Relaxed structures: ZrSn2S6

Sheets with different numbers of layers were taken from layered ZrSn2S6, stacked as in the bulk. Each sheet stands free in vacuum, and its atoms and in-plane lattice relaxed.

ZrSn2S6 (C2/m), relaxed in r2SCAN+D3(BJ) (VASP):
{"group": "C2/m", "cell": {"a": 13.374, "b": 3.657, "c": 8.79, "beta": 105.02}, "sites": [["S", "4i", 0.0288, 0, 0.3049], ["S", "4i", 0.1379, 0.5, 0.0306], ["S", "4i", 0.1963, 0.5, 0.6372], ["Sn", "4i", 0.166, 0.5, 0.3339], ["Zr", "2a", 0, 0, 0]]}

ZrSn2S6 (C2/m), relaxed in rev-vdW-DF2 (VASP):
{"group": "C2/m", "cell": {"a": 13.269, "b": 3.671, "c": 8.793, "beta": 104.39}, "sites": [["S", "4i", 0.0258, 0, 0.3045], ["S", "4i", 0.1388, 0.5, 0.0272], ["S", "4i", 0.1941, 0.5, 0.6391], ["Sn", "4i", 0.1656, 0.5, 0.333], ["Zr", "2a", 0, 0, 0]]}

A sheet of ZrSn2S6 (C2/m), 1 layer, relaxed in r2SCAN+D3(BJ) (VASP):
9
Lattice="3.6586 0 0 -1.8293 9.5652 0 0 0 15.9739" pbc="T T F"
S 0 2.154 6.512
S 1.829 5.343 6.536
S 0 8.513 6.531
Zr 0 0 7.987
Sn 1.829 3.191 7.969
Sn 0 6.374 8.004
S 1.829 1.053 9.443
S 0 4.222 9.438
S 1.829 7.411 9.462

A sheet of ZrSn2S6 (C2/m), 1 layer, relaxed in rev-vdW-DF2 (VASP):
9
Lattice="3.6659 0 0 -1.833 9.5889 0 0 0 15.9739" pbc="T T F"
S 0 2.145 6.492
S 1.833 5.362 6.515
S 0 8.554 6.518
Zr 0 0 7.987
Sn 1.833 3.193 7.967
Sn 0 6.396 8.007
S 1.833 1.035 9.456
S 0 4.227 9.459
S 1.833 7.443 9.482

A sheet of ZrSn2S6 (C2/m), 2 layers, relaxed in r2SCAN+D3(BJ) (VASP):
18
Lattice="3.6578 0 0 -1.8289 9.563 0 0 0 21.8521" pbc="T T F"
S 0 2.159 6.466
S 1.829 5.342 6.492
S 0 8.511 6.479
Zr 0 0.001 7.937
Sn 1.829 3.191 7.926
Sn 0 6.376 7.956
S 1.829 1.048 9.392
S 0 4.221 9.395
S 1.829 7.414 9.411
S 1.829 5.209 12.441
S 0 2.013 12.46
S 0 8.402 12.457
Zr 1.829 3.059 13.916
Sn 0 6.247 13.896
Sn 1.829 9.432 13.926
S 1.829 0.901 15.386
S 0 4.112 15.373
S 1.829 7.281 15.36

A sheet of ZrSn2S6 (C2/m), 2 layers, relaxed in rev-vdW-DF2 (VASP):
18
Lattice="3.6681 0 0 -1.8341 9.5979 0 0 0 21.8521" pbc="T T F"
S 0 2.165 6.484
S 1.834 5.366 6.522
S 0 8.553 6.492
Zr 0 0.005 7.948
Sn 1.834 3.195 7.974
Sn 0 6.405 8.008
S 1.834 1.022 9.434
S 0 4.229 9.468
S 1.834 7.469 9.469
S 0 2.05 12.418
S 1.834 5.2 12.383
S 0 8.44 12.384
Sn 0 6.264 13.845
Zr 1.834 3.066 13.904
Sn 1.834 9.475 13.879
S 1.834 7.304 15.331
S 1.834 0.906 15.368
S 0 4.116 15.36
